Relaxed structures: MnAgAl2

One point defect at a time was put into MnAgAl2: Mn vacancy; Mn-on-Ag antisite. The perfect cell has 32 atoms. Its lattice was held, and the atoms relaxed.

MnAgAl2 (P4/mmm), spin-polarized, relaxed in r2SCAN+rVV10:
{"group": "P4/mmm", "cell": {"a": 2.809, "c": 7.498}, "sites": [["Ag", "1b", 0, 0, 0.5], ["Al", "2h", 0.5, 0.5, 0.2296], ["Mn", "1a", 0, 0, 0]]}

A neutral Mn vacancy in MnAgAl2 (P4/mmm), 32-atom cell, spin-polarized, relaxed in r2SCAN:
{"group": "I4/mmm", "cell": {"a": 7.96, "c": 15.107}, "sites": [["Ag", "4d", 0, 0.5, 0.25], ["Ag", "4e", 0, 0, 0.2431], ["Ag", "8f", 0.25, 0.25, 0.25], ["Al", "16n", 0, 0.2451, 0.1074], ["Al", "16n", 0, 0.2502, 0.3833], ["Mn", "2b", 0, 0, 0.5], ["Mn", "4c", 0, 0.5, 0], ["Mn", "8h", 0.243, 0.243, 0.5]]}

A neutral Mn vacancy in MnAgAl2 (P4/mmm), 32-atom cell, spin-polarized, relaxed in PBEsol:
{"group": "I4/mmm", "cell": {"a": 7.853, "c": 14.804}, "sites": [["Ag", "4d", 0, 0.5, 0.25], ["Ag", "4e", 0, 0, 0.2352], ["Ag", "8f", 0.25, 0.25, 0.25], ["Al", "16n", 0, 0.2432, 0.0984], ["Al", "16n", 0, 0.251, 0.3853], ["Mn", "2b", 0, 0, 0.5], ["Mn", "4c", 0, 0.5, 0], ["Mn", "8h", 0.2368, 0.2368, 0.5]]}

A neutral Mn vacancy in MnAgAl2 (P4/mmm), 32-atom cell, spin-polarized, relaxed in r2SCAN+rVV10:
{"group": "I4/mmm", "cell": {"a": 7.945, "c": 14.995}, "sites": [["Ag", "4d", 0, 0.5, 0.25], ["Ag", "4e", 0, 0, 0.2432], ["Ag", "8f", 0.25, 0.25, 0.25], ["Al", "16n", 0, 0.245, 0.1075], ["Al", "16n", 0, 0.2502, 0.3831], ["Mn", "2b", 0, 0, 0.5], ["Mn", "4c", 0, 0.5, 0], ["Mn", "8h", 0.2428, 0.2428, 0.5]]}

A neutral Mn-on-Ag antisite in MnAgAl2 (P4/mmm), 32-atom cell, spin-polarized, relaxed in r2SCAN:
{"group": "I4/mmm", "cell": {"a": 7.96, "c": 15.107}, "sites": [["Ag", "2b", 0, 0, 0.5], ["Ag", "4c", 0, 0.5, 0], ["Ag", "8h", 0.248, 0.248, 0], ["Al", "16n", 0, 0.2484, 0.3643], ["Al", "16n", 0, 0.2499, 0.1332], ["Mn", "2a", 0, 0, 0], ["Mn", "4d", 0, 0.5, 0.25], ["Mn", "4e", 0, 0, 0.2467], ["Mn", "8f", 0.25, 0.25, 0.25]]}

A neutral Mn-on-Ag antisite in MnAgAl2 (P4/mmm), 32-atom cell, spin-polarized, relaxed in PBEsol:
{"group": "I4/mmm", "cell": {"a": 7.853, "c": 14.804}, "sites": [["Ag", "2b", 0, 0, 0.5], ["Ag", "4c", 0, 0.5, 0], ["Ag", "8h", 0.2483, 0.2483, 0], ["Al", "16n", 0, 0.2459, 0.1358], ["Al", "16n", 0, 0.2493, 0.3591], ["Mn", "2a", 0, 0, 0], ["Mn", "4d", 0, 0.5, 0.25], ["Mn", "4e", 0, 0, 0.2472], ["Mn", "8f", 0.25, 0.25, 0.25]]}

A neutral Mn-on-Ag antisite in MnAgAl2 (P4/mmm), 32-atom cell, spin-polarized, relaxed in r2SCAN+rVV10:
{"group": "I4/mmm", "cell": {"a": 7.945, "c": 14.995}, "sites": [["Ag", "2b", 0, 0, 0.5], ["Ag", "4c", 0, 0.5, 0], ["Ag", "8h", 0.248, 0.248, 0], ["Al", "16n", 0, 0.2483, 0.3646], ["Al", "16n", 0, 0.2499, 0.1329], ["Mn", "2a", 0, 0, 0], ["Mn", "4d", 0, 0.5, 0.25], ["Mn", "4e", 0, 0, 0.2467], ["Mn", "8f", 0.25, 0.25, 0.25]]}
